Relaxed structures: InAl4P3As2

In InAl4P3As2, one P atom in 9 (next to 4 Al) was replaced by C, Ge or Se. All runs used one cell of 30 atoms, in which the atoms and the lattice relaxed.

InAl4P3As2 (Cm), relaxed in PBE (VASP):
{"group": "Cm", "cell": {"a": 6.96, "b": 4.019, "c": 16.578, "beta": 98.05}, "sites": [["Al", "2a", 0.0982, 0.5, 0.7952], ["Al", "2a", 0.2018, 0, 0.6049], ["Al", "2a", 0.3006, 0.5, 0.4023], ["Al", "2a", 0.4993, 0.5, 0.9974], ["As", "2a", 0.1489, 0.5, 0.9462], ["As", "2a", 0.3513, 0.5, 0.5533], ["In", "2a", 0.4004, 0, 0.2009], ["P", "2a", 0.0473, 0, 0.1416], ["P", "2a", 0.2499, 0, 0.7503], ["P", "2a", 0.4524, 0, 0.358]]}

C substituting for P (next to 4 Al) in InAl4P3As2 (Cm), 1 in 9, relaxed in PBE (VASP):
30
Lattice="-5.9282 3.4259 -0.0069 -5.9255 -3.4212 -0.013 2.0022 1.1545 16.3811" pbc="T T T"
P -7.884 0.014 2.269
P -3.943 -0.006 2.264
P -0.002 0.011 2.271
In -5.919 -1.138 3.318
In -1.971 -1.134 3.325
In -3.951 2.284 3.29
P -5.905 -1.14 5.879
P -1.965 -1.123 5.886
P -3.951 2.283 5.863
Al -9.855 1.135 6.632
Al -5.931 1.141 6.637
Al -1.972 1.166 6.645
As -9.812 1.121 9.102
As -5.962 1.122 9.105
As -1.963 1.21 9.115
Al -3.943 0.005 9.986
Al 0.008 0.004 9.992
Al -7.891 0.009 10.276
C -7.879 0.015 12.263
P -3.925 0.013 12.326
P 0.024 0.015 12.333
Al -6.182 -0.967 12.851
Al -7.881 1.977 12.851
Al -3.656 2.454 12.861
As -5.913 -1.111 15.37
As -7.871 2.28 15.37
As -3.907 2.308 15.379
Al -3.931 -2.265 16.266
Al -1.951 1.149 16.272
Al -5.896 1.16 16.275

Ge substituting for P (next to 4 Al) in InAl4P3As2 (Cm), 1 in 9, spin-polarized, relaxed in PBE (VASP):
30
Lattice="-6.0587 3.5011 -0.0016 -6.0565 -3.4973 -0.0052 2.0281 1.1742 16.4288" pbc="T T T"
P -8.077 0.003 2.326
P -4.035 0.01 2.335
P -6.051 3.502 2.334
In -6.056 -1.162 3.29
In -8.075 2.336 3.29
In -4.036 2.337 3.309
P -6.058 -1.159 5.871
P -8.074 2.333 5.871
P -4.031 2.34 5.886
Al -4.04 -2.324 6.595
Al -6.053 1.172 6.598
Al -2.015 1.162 6.597
As -4.047 -2.323 9.073
As -6.046 1.176 9.077
As -2.018 1.156 9.075
Al -8.079 0.001 9.881
Al -4.037 0.003 9.943
Al -6.058 3.503 9.944
P -4.03 0.01 12.329
P 0.009 0.008 12.331
Ge -8.064 0.014 12.372
Al -5.999 -1.188 13.048
Al -4.084 2.311 13.046
Al -2.012 -1.099 13.051
As -6.034 -1.162 15.554
As -2.008 -1.14 15.558
As -4.037 2.339 15.553
Al -10.077 1.174 16.383
Al -6.056 1.173 16.38
Al -2.009 1.187 16.389

Se substituting for P (next to 4 Al) in InAl4P3As2 (Cm), 1 in 9, relaxed in PBE (VASP):
30
Lattice="-6.0577 3.5035 0.0181 -6.0525 -3.4944 0.036 1.9439 1.1226 16.419" pbc="T T T"
P -0.014 -0.008 2.332
P -8.091 -0.004 2.366
P -4.051 -0.004 2.35
In -6.067 -1.167 3.329
In -8.087 2.33 3.329
In -4.051 2.329 3.316
P -6.09 -1.18 5.914
P -8.109 2.317 5.914
P -4.068 2.318 5.9
Al -10.123 1.155 6.637
Al -6.087 1.153 6.613
Al -2.051 1.151 6.601
As -4.088 -2.346 9.11
As -2.061 1.13 9.092
As -6.081 1.156 9.104
Al -8.108 -0.014 9.843
Al -4.077 -0.02 9.949
Al -0.04 -0.023 9.931
P -4.095 -0.025 12.333
P -6.111 3.467 12.333
Se -8.129 -0.026 12.366
Al -5.975 -1.274 13.136
Al -2.075 -1.039 13.118
Al -4.222 2.23 13.129
As -6.128 -1.202 15.59
As -8.147 2.296 15.59
As -4.11 2.295 15.583
Al -4.109 -2.367 16.425
Al -6.127 1.13 16.426
Al -2.089 1.123 16.407
